MnAg7AuCu2 (Cm)

MnAg7AuCu2 was derived from MnAu8Cu2 (C2/m) by replacing 87.5% of the Au by Ag in an ordered pattern.

How was it computed?
Structure relaxed by PBEsol in a DFT program. Also run on that structure: the hybrid HSE06. Relaxed separately: the machine-learned potential MACE-MPA-0.

Computing times, on virtual CPUs of a shared AMD EPYC server
Method | k-points | One run
PBEsol | 9×9×6 | 4.6 min on 4 CPUs
r2SCAN | 9×9×6 | 1.9 min on 8 CPUs
HSE06 | 9×9×6 | 4.7 min on 16 CPUs
HISS | 9×9×6 | 4.4 min on 16 CPUs
MACE-MPA-0 | n/a | under 1 s on 1 CPU
PBEsol+DMFT (w2dynamics) | 10×6×10 | not given
One run is the wall time to compute the 11-atom cell from scratch, at fixed geometry with those k-points, plus any analysis of its bands, orbitals and charges, which differs between methods. DMFT's k-points and times are for primitive cells, which can have fewer atoms, and one run covers its bands and all the iterations of its loop.

The formation energy's elemental references include antiferromagnetic fcc Mn. HSE06 tends to make a metal's bands too wide and its moments too large, so a GGA is often nearer to measurement. Bulk MnAg7AuCu2 was computed with parallel spins. At its relaxed geometry under PBEsol, the lower of two antiparallel starts ends about 40 meV per magnetic atom higher, and no other order was tried.

Where are the atoms?
The crystal is monoclinic (Cm). Its primitive cell in fractional coordinates:
a, b, c = 7.399, 7.399, 6.295 Å; α, β, γ = 105.48°, 105.48°, 31.13°
Mn 0.0015 0.0015 0.9946
Cu 0.272 0.272 0.3687
Cu 0.7255 0.7255 0.6328
Ag 0.0964 0.0964 0.4584
Ag 0.9009 0.9009 0.5386
Ag 0.1841 0.1841 0.9173
Ag 0.8188 0.8188 0.0833
Ag 0.3587 0.3587 0.8046
Ag 0.6423 0.6423 0.1973
Ag 0.4538 0.4538 0.2692
Au 0.5463 0.5463 0.735

What does the calculation predict?
Formation energy (eV/atom): PBEsol gives 0.084, MACE-MPA-0 gives 0.065
Spin moment per atom (μB): PBEsol gives 0.37, HSE06 gives 0.41
Volume per atom (Å³): PBEsol gives 15.56, MACE-MPA-0 gives 16.76
Bulk modulus (GPa): MACE-MPA-0 gives 93

It has no band gap in PBEsol. It has none in HSE06 or HISS either. Dynamical mean-field theory (PBEsol+DMFT in w2dynamics; U = 6 eV and J = 0.76 eV on Mn d) describes the paramagnet at 600 K. Such results depend on U and J. The paramagnet is a metal whose carriers scatter strongly off the large moments of Mn, so no mass enhancement is given. It has unscreened d moments of up to 3.8 μB.

What is known of its stability?
At 0 K, MACE-MPA-0 finds no imaginary vibration in a supercell of 22 atoms. In PBEsol it is unstable against its elements.